Crystal record: In12C2PN3 (P1)

This crystal was built from Sc6CN2 (C2/m) by replacing Sc by In, then replacing 25% of the N by P in an ordered pattern.

Our DFT code relaxed the cell in r2SCAN, with our DFT code's soft PAW datasets, plane waves to 500 eV, Gaussian smearing of 0.1 eV. A copy was also relaxed with PBEsol (our DFT code) and the machine-learned potential PET-MAD-S 1.6.

Computing times, on virtual CPUs of a shared AMD EPYC server
Method | k-points | One run
r2SCAN (our DFT code) | 6×5×4 | 2.8 min on 2 CPUs
r2SCAN (VASP) | 6×5×4 | not given
PBEsol (our DFT code) | 6×5×4 | 3.9 min on 1 CPU
HSE06 (our DFT code) | 6×5×4 | 3 min on 8 CPUs
PET-MAD-S 1.6 | n/a | under 1 s on 1 CPU
One run is the wall time to compute the 18-atom cell from scratch, at fixed geometry with those k-points, plus any analysis of its bands, orbitals and charges, which differs between methods.

The formation energy's elemental references include diamond-cubic C and orthorhombic P. The density of states is a broadened average over interpolated bands, and can be 20% or more from the value at the Fermi level itself.

The crystal is triclinic (P1). Its primitive cell in POSCAR format:
In12C2PN3
1.0
-5.938 -1.7703 -0.0714
-0.0119 7.1211 -0.0052
1.2148 0.0035 -7.8115
C P N In
2 1 3 12
Direct
0.9896 0.0019 0.9948
0.0015 0.4954 0.9968
0.3379 0.8361 0.3366
0.339 0.3355 0.3407
0.6649 0.1757 0.6642
0.6664 0.6574 0.6678
0.6044 0.9019 0.862
0.6215 0.4051 0.8634
0.3824 0.1169 0.1171
0.3826 0.5729 0.1215
0.7622 0.9357 0.4855
0.7276 0.4328 0.4627
0.2824 0.0946 0.5476
0.2776 0.5489 0.5493
0.9094 0.7271 0.1781
0.9359 0.2346 0.1975
0.0461 0.2622 0.8044
0.0684 0.7652 0.81

Method | Formation energy (eV/atom) | Volume per atom (Å³) | Bulk modulus (GPa) | Density of states within 0.4 eV of E_F (states/eV per atom)
r2SCAN | 0.327 | 18.39 | n/a | 0.22
PBEsol | 0.389 | 18.08 | n/a | 0.24
PET-MAD-S 1.6 | 0.323 | 18.38 | 77 | n/a

It has no band gap in r2SCAN, and the states at the Fermi level are mainly In p and In s. It has none in HSE06 either.

At 0 K, PET-MAD-S 1.6 finds no imaginary vibration in a supercell of 36 atoms. In r2SCAN it is unstable against its elements.